Relaxed structures: Hf4Nb2C3N3

One point defect at a time was put into Hf4Nb2C3N3: Hf vacancy (site 1 of 2); Hf vacancy (site 2 of 2); C interstitial. The perfect cell has 24 atoms. Its lattice was held, and the atoms relaxed.

A neutral Hf vacancy (site 1 of 2) in Hf4Nb2C3N3 (P2/m), 24-atom cell, relaxed in r2SCAN:
23
Lattice="0 6.4279 0 -5.5738 3.214 -0.0006 0.0008 -3.214 7.8278" pbc="T T T"
Nb -0.009 3.214 0.065
N -0.905 1.585 1.272
C -3.75 3.214 1.253
N -0.905 4.842 1.272
C -3.718 6.428 1.277
Hf -4.596 1.577 2.648
Hf -1.859 3.214 2.561
Hf -4.596 4.851 2.648
Hf -1.885 6.428 2.629
N -0.085 3.214 3.83
C -2.747 1.658 3.854
N -5.564 3.214 3.924
C -2.747 4.77 3.854
Hf -3.69 3.214 5.237
Hf -0.937 -1.616 5.257
Hf -0.937 1.616 5.257
C -1.85 3.214 6.541
C -1.808 0 6.602
N -4.693 1.666 6.608
N -4.693 4.761 6.608
Nb -5.53 0 7.778
Nb -2.836 1.573 7.761
Nb -2.836 4.855 7.761

A neutral Hf vacancy (site 1 of 2) in Hf4Nb2C3N3 (P2/m), 24-atom cell, relaxed in PBEsol:
23
Lattice="0 6.3849 0 -5.5301 3.1924 -0.0004 0.0006 -3.1924 7.788" pbc="T T T"
Nb -0.009 3.192 0.061
C -3.716 3.192 1.245
N -0.904 1.578 1.26
N -0.904 4.807 1.26
C -3.69 6.385 1.262
Hf -1.844 3.192 2.545
Hf -4.569 1.569 2.63
Hf -4.569 4.816 2.63
Hf -1.865 6.385 2.609
C -2.731 1.64 3.844
N -0.076 3.192 3.821
C -2.731 4.745 3.844
N -5.521 3.192 3.903
Hf -0.924 -1.606 5.225
Hf -0.924 1.606 5.225
Hf -3.667 3.192 5.212
C -1.835 3.192 6.516
C -1.807 0 6.563
N -4.649 1.643 6.575
N -4.649 4.741 6.575
Nb -5.493 0 7.741
Nb -2.806 1.568 7.729
Nb -2.806 4.817 7.729

A neutral Hf vacancy (site 2 of 2) in Hf4Nb2C3N3 (P2/m), 24-atom cell, relaxed in r2SCAN:
23
Lattice="0 6.4279 0 -5.5738 3.214 -0.0006 0.0008 -3.214 7.8278" pbc="T T T"
Nb -5.557 3.383 0.093
Nb -2.843 4.821 0.051
Nb -5.557 6.259 0.093
C -3.709 3.177 1.224
C -3.709 6.465 1.224
N -1.017 1.607 1.29
N -0.912 4.821 1.29
Hf -4.657 8.035 2.542
Hf -1.847 3.21 2.572
Hf -1.847 6.432 2.572
C -2.778 1.607 3.902
N -0.033 -0.075 4
N -0.033 3.289 4
C -2.718 4.821 3.96
Hf -3.711 3.236 5.143
Hf -3.711 6.406 5.143
Hf -0.882 1.607 5.236
Hf -0.93 -1.607 5.261
N -4.609 1.607 6.517
N -4.636 4.821 6.523
C -1.844 0.014 6.577
C -1.844 3.2 6.577
Nb -2.858 4.821 7.747

A neutral Hf vacancy (site 2 of 2) in Hf4Nb2C3N3 (P2/m), 24-atom cell, relaxed in PBEsol:
23
Lattice="0 6.3849 0 -5.5301 3.1924 -0.0004 0.0006 -3.1924 7.788" pbc="T T T"
Nb -2.807 4.789 0.046
Nb -5.517 3.32 0.079
Nb -5.517 6.258 0.079
C -3.685 3.17 1.224
C -3.685 6.408 1.224
N -0.989 1.596 1.264
N -0.904 4.789 1.263
Hf -4.621 7.981 2.544
Hf -1.827 0.005 2.559
Hf -1.827 3.187 2.559
C -2.756 1.596 3.882
C -2.706 4.789 3.934
N -0.03 -0.069 3.969
N -0.03 3.261 3.969
Hf -3.685 3.213 5.13
Hf -3.685 6.364 5.13
Hf -0.925 -1.596 5.234
Hf -0.88 1.596 5.2
C -1.834 0.013 6.544
N -4.585 1.596 6.504
C -1.834 3.179 6.544
N -4.61 4.789 6.511
Nb -2.82 4.789 7.719

A neutral C interstitial in Hf4Nb2C3N3 (P2/m), 24-atom cell, relaxed in r2SCAN:
25
Lattice="0 6.4279 0 -5.5738 3.214 -0.0006 0.0008 -3.214 7.8278" pbc="T T T"
N -0.883 1.607 1.058
N -0.89 4.821 1.238
C -3.77 3.25 1.288
C -3.77 6.392 1.288
Hf -1.943 3.341 2.458
Hf -1.943 6.301 2.458
Hf -4.612 8.035 2.547
Hf -4.878 4.821 2.659
C -1.412 1.607 3.433
C -2.743 1.607 3.91
C -2.792 4.821 3.903
N -5.4 3.046 3.986
N -5.4 6.596 3.986
Hf -0.869 -1.607 5.246
Hf -3.662 -0.014 5.255
Hf -3.662 3.227 5.255
Hf -0.874 1.607 5.433
N -4.618 1.607 6.511
N -4.584 4.821 6.54
C -1.827 -0.01 6.568
C -1.827 3.224 6.568
Nb -2.735 -1.607 7.791
Nb -5.492 0.035 7.819
Nb -2.87 1.607 7.808
Nb -5.492 3.179 7.819

A neutral C interstitial in Hf4Nb2C3N3 (P2/m), 24-atom cell, relaxed in PBEsol:
25
Lattice="0 6.3849 0 -5.5301 3.1924 -0.0004 0.0006 -3.1924 7.788" pbc="T T T"
N -0.891 1.596 1.061
N -0.881 4.789 1.211
C -3.737 3.228 1.274
C -3.737 6.349 1.274
Hf -1.914 3.324 2.441
Hf -1.914 6.253 2.441
Hf -4.581 7.981 2.535
Hf -4.82 4.789 2.638
C -1.381 1.596 3.414
C -2.706 1.596 3.884
C -2.776 4.789 3.881
N -5.374 3.033 3.964
N -5.374 6.545 3.964
Hf -0.87 -1.596 5.218
Hf -3.64 -0.015 5.232
Hf -3.64 3.207 5.232
Hf -0.854 1.596 5.409
C -1.818 -0.008 6.543
N -4.583 1.596 6.491
C -1.818 3.201 6.543
N -4.544 4.789 6.524
Nb -2.722 -1.596 7.76
Nb -5.462 0.029 7.778
Nb -2.832 1.596 7.767
Nb -5.462 3.164 7.778
